Relaxed structures: HfTa2TiSi4

Hydrostatic pressure was applied to HfTa2TiSi4. The atoms and the lattice relaxed at each pressure.

HfTa2TiSi4 (started in Pmmm), at 5 GPa, relaxed in PBEsol (VASP):
{"group": "Pmm2", "cell": {"a": 3.58, "b": 7.491, "c": 4.486}, "sites": [["Hf", "1a", 0, 0, 0.0508], ["Si", "2g", 0, 0.2531, 0.5507], ["Si", "2h", 0.5, 0.2611, 0.0506], ["Ta", "1c", 0.5, 0, 0.5509], ["Ta", "1d", 0.5, 0.5, 0.5509], ["Ti", "1b", 0, 0.5, 0.0509]]}

HfTa2TiSi4 (started in Pmmm), at 10 GPa, relaxed in PBEsol (VASP):
{"group": "Pmm2", "cell": {"a": 3.551, "b": 7.456, "c": 4.427}, "sites": [["Hf", "1a", 0, 0, 0.0515], ["Si", "2g", 0, 0.2533, 0.5512], ["Si", "2h", 0.5, 0.261, 0.0501], ["Ta", "1c", 0.5, 0, 0.5514], ["Ta", "1d", 0.5, 0.5, 0.5502], ["Ti", "1b", 0, 0.5, 0.0504]]}

HfTa2TiSi4 (started in Pmmm), at 15 GPa, relaxed in PBEsol (VASP):
{"group": "Pmm2", "cell": {"a": 3.526, "b": 7.422, "c": 4.371}, "sites": [["Hf", "1a", 0, 0, 0.0507], ["Si", "2g", 0, 0.2535, 0.5509], ["Si", "2h", 0.5, 0.2609, 0.0508], ["Ta", "1c", 0.5, 0, 0.5507], ["Ta", "1d", 0.5, 0.5, 0.5506], ["Ti", "1b", 0, 0.5, 0.0506]]}

HfTa2TiSi4 (started in Pmmm), at 20 GPa, relaxed in PBEsol (VASP):
{"group": "Pmm2", "cell": {"a": 3.503, "b": 7.391, "c": 4.322}, "sites": [["Hf", "1a", 0, 0, 0.0506], ["Si", "2g", 0, 0.2536, 0.551], ["Si", "2h", 0.5, 0.2609, 0.0507], ["Ta", "1c", 0.5, 0, 0.5505], ["Ta", "1d", 0.5, 0.5, 0.5506], ["Ti", "1b", 0, 0.5, 0.0507]]}
